Relaxed structures: Mg3Y3Pd2Au

The outermost plane of Y on both faces of a (10-10) film of Mg3Y3Pd2Au was replaced by Sc, Tb or Er. The film has 18 atoms in its cell. They relaxed, at the in-plane lattice that an earlier step gave it.

A (10-10) film of Mg3Y3Pd2Au, about 13 Å thick (on the ordered crystal's own axes), relaxed in PBEsol (VASP):
18
Lattice="7.4311 0 0 0 4.0236 0 0 0 24.7554" pbc="T T F"
Y 1.916 0 6.692
Pd 0.073 2.012 7.263
Mg 4.762 2.012 7.34
Au 3.723 0 9.015
Y 6.812 0 9.227
Mg 1.893 2.012 9.241
Mg 4.645 2.012 10.715
Pd 0 2.012 11.36
Y 2.185 0 11.82
Y 5.9 0 12.936
Pd 3.716 2.012 13.396
Mg 0.929 2.012 14.04
Y 3.096 0 15.528
Mg 5.608 2.012 15.515
Au 0.008 0 15.741
Mg 1.046 2.012 17.415
Pd 3.789 2.012 17.492
Y 5.632 0 18.064

A (10-10) film of Mg3Y3Pd2Au, about 13 Å thick (on the ordered crystal's own axes), relaxed in LDA (our DFT code):
18
Lattice="7.4311 0 0 0 4.0236 0 0 0 24.7554" pbc="T T F"
Y 1.88 0 6.83
Pd 0.08 2.012 7.413
Mg 4.778 2.012 7.483
Au 3.714 0 9.091
Y 6.816 0 9.317
Mg 1.9 2.012 9.332
Mg 4.647 2.012 10.749
Pd 7.425 2.012 11.383
Y 2.199 0 11.851
Y 5.915 0 12.905
Pd 3.71 2.012 13.372
Mg 0.932 2.012 14.006
Y 3.101 0 15.438
Mg 5.615 2.012 15.423
Au 7.429 0 15.664
Mg 1.063 2.012 17.273
Pd 3.796 2.012 17.342
Y 5.596 0 17.926

A (10-10) film of Mg3Y3Pd2Au, about 13 Å thick (on the ordered crystal's own axes), relaxed in r2SCAN (our DFT code):
18
Lattice="7.4311 0 0 0 4.0236 0 0 0 24.7554" pbc="T T F"
Y 1.936 0 6.575
Pd 0.069 2.012 7.162
Mg 4.747 2.012 7.252
Au 3.73 0 8.953
Y 6.81 0 9.16
Mg 1.906 2.012 9.162
Mg 4.635 2.012 10.676
Pd 0.003 2.012 11.34
Y 2.173 0 11.798
Y 5.889 0 12.958
Pd 3.719 2.012 13.416
Mg 0.92 2.012 14.079
Y 3.094 0 15.596
Mg 5.621 2.012 15.593
Au 0.014 0 15.802
Mg 1.031 2.012 17.503
Pd 3.784 2.012 17.594
Y 5.652 0 18.181

A (10-10) film of Mg3Y3Pd2Au, about 13 Å thick (on the ordered crystal's own axes), with Sc for the outermost Y, relaxed in PBEsol (VASP):
18
Lattice="7.4311 0 0 0 4.0236 0 0 0 24.3793" pbc="T T F"
Sc 1.862 0 6.722
Pd 0.135 2.012 7.081
Mg 4.756 2.012 7.184
Au 3.718 0 8.817
Y 6.808 0 9.04
Mg 1.896 2.012 9.072
Mg 4.645 2.012 10.523
Pd 7.428 2.012 11.174
Y 2.192 0 11.642
Y 5.907 0 12.738
Pd 3.712 2.012 13.205
Mg 0.93 2.012 13.856
Y 3.093 0 15.339
Mg 5.611 2.012 15.307
Au 0.003 0 15.563
Mg 1.04 2.012 17.195
Pd 3.85 2.012 17.298
Sc 5.577 0 17.657

A (10-10) film of Mg3Y3Pd2Au, about 13 Å thick (on the ordered crystal's own axes), with Sc for the outermost Y, relaxed in LDA (our DFT code):
18
Lattice="7.4311 0 0 0 4.0236 0 0 0 24.3793" pbc="T T F"
Sc 1.817 0 6.862
Pd 0.143 2.012 7.235
Mg 4.78 2.012 7.325
Au 3.708 0 8.887
Y 6.811 0 9.131
Mg 1.907 2.012 9.163
Mg 4.646 2.012 10.556
Pd 7.422 2.012 11.195
Y 2.207 0 11.675
Y 5.923 0 12.704
Pd 3.706 2.012 13.184
Mg 0.93 2.012 13.823
Y 3.095 0 15.248
Mg 5.623 2.012 15.217
Au 7.423 0 15.493
Mg 1.064 2.012 17.054
Pd 3.859 2.012 17.144
Sc 5.533 0 17.517

A (10-10) film of Mg3Y3Pd2Au, about 13 Å thick (on the ordered crystal's own axes), with Sc for the outermost Y, relaxed in r2SCAN (our DFT code):
18
Lattice="7.4311 0 0 0 4.0236 0 0 0 24.3793" pbc="T T F"
Sc 1.89 0 6.619
Pd 0.144 2.012 6.971
Mg 4.738 2.012 7.097
Au 3.722 0 8.754
Y 6.806 0 8.968
Mg 1.904 2.012 8.994
Mg 4.634 2.012 10.483
Pd 7.427 2.012 11.157
Y 2.175 0 11.616
Y 5.891 0 12.763
Pd 3.712 2.012 13.223
Mg 0.919 2.012 13.897
Y 3.09 0 15.411
Mg 5.619 2.012 15.385
Au 0.007 0 15.625
Mg 1.023 2.012 17.282
Pd 3.86 2.012 17.408
Sc 5.606 0 17.76
